Crystal record: Na2LaLuS4 (C2/m)

This crystal was modelled from Cs2LaLuS4 (C2/m; itself made from CsLaS2 by substitution) by replacing Cs by Na.

Method
The geometry is from PBE (VASP, 450 eV cutoff) under symmetry constraints. Single-point runs followed with the hybrid HSE06@PBE (GPAW). Values from the machine-learned potential MACE-MPA-0 follow a separate relaxation.

Computing times, on virtual CPUs of a shared server
Method | k-points | One run
PBE (VASP) | 6×3×6 | not given
r2SCAN (VASP) | 6×3×6 | not given
HSE06@PBE (GPAW) | 3×2×3 | 5.1 min on 2 CPUs
MACE-MPA-0 | n/a | under 1 s on 1 CPU
One run is the wall time to compute the 8-atom cell from scratch, at fixed geometry with those k-points, plus any analysis of its bands, orbitals and charges, which differs between methods.

The HSE06@PBE k-mesh misses a band edge, which was reached by a step of 0.11 eV along the PBE bands. The formation energy's elemental references include the S8 molecule.

Structure
The crystal is monoclinic (C2/m). Its primitive cell in POSCAR format:
Na2LaLuS4
1.0
0 4.0564 0
-1.0686 0 6.9806
6.7675 -2.0282 -0.1374
S Na La Lu
4 2 1 1
Direct
0.1164 0.8541 0.2329
0.8836 0.1459 0.7671
0.6114 0.3842 0.2228
0.3886 0.6158 0.7772
0.7499 0.7421 0.4997
0.2501 0.2579 0.5003
0.5 0 0
0 0.5 0

Na has 6 S at 2.88 to 3.10 Å; La has 6 S at 2.87 Å; Lu has 6 S at 2.72 to 2.73 Å.

Stability
At 0 K, MACE-MPA-0 finds no imaginary vibration in a supercell of 16 atoms.

Properties
Property | Method and value
Band gap (eV) | PBE gives 2.45, HSE06@PBE gives 3.40
Formation energy (eV/atom) | PBE gives −1.836, MACE-MPA-0 gives −1.842
Volume per atom (Å³) | PBE gives 23.88, MACE-MPA-0 gives 24.00
Bulk modulus (GPa) | MACE-MPA-0 gives 38
Harmonic-mean hole mass (m_e) | PBE gives 0.67

In PBE the gap is indirect; the valence edge is mainly S p; the conduction edge is mainly La d and Lu d. Local-orbital PBE in the program CP2K has no result, as its relaxation didn't settle in 14 steps.